Relaxed structures: SiSn

Films of SiSn with (0001) faces were cut to different thicknesses. Hydrogen caps every broken bond. The in-plane lattice was held at the bulk's, and all atoms relaxed.

The (0001) surface of SiSn (P63/mmc), 6.9 Å film, hydrogen-capped, relaxed in PBEsol (GPAW):
6
Lattice="4.2337 0 0 -2.1168 3.6665 0 0 0 20.5685" pbc="T T F"
H 2.117 1.222 6.55
Sn 2.117 1.222 8.278
Si 0 0 9.114
Si 0 0 11.454
Sn 0 2.444 12.29
H 0 2.444 14.019

The (0001) surface of SiSn (P63/mmc), 13.8 Å film, hydrogen-capped, relaxed in PBEsol (GPAW):
10
Lattice="4.2337 0 0 -2.1168 3.6665 0 0 0 27.4688" pbc="T T F"
H 2.117 1.222 6.549
Sn 2.117 1.222 8.278
Si 0 0 9.115
Si 0 0 11.456
Sn 0 2.444 12.322
Sn 0 2.444 15.147
Si 0 0 16.012
Si 0 0 18.354
Sn 2.117 1.222 19.19
H 2.117 1.222 20.92

The (0001) surface of SiSn (P63/mmc), 20.7 Å film, hydrogen-capped, relaxed in PBEsol (GPAW):
14
Lattice="4.2337 0 0 -2.1168 3.6665 0 0 0 34.369" pbc="T T F"
H 2.117 1.222 6.548
Sn 2.117 1.222 8.277
Si 0 0 9.114
Si 0 0 11.456
Sn 0 2.444 12.322
Sn 0 2.444 15.148
Si 0 0 16.013
Si 0 0 18.356
Sn 2.117 1.222 19.221
Sn 2.117 1.222 22.047
Si 0 0 22.914
Si 0 0 25.255
Sn 0 2.444 26.092
H 0 2.444 27.821
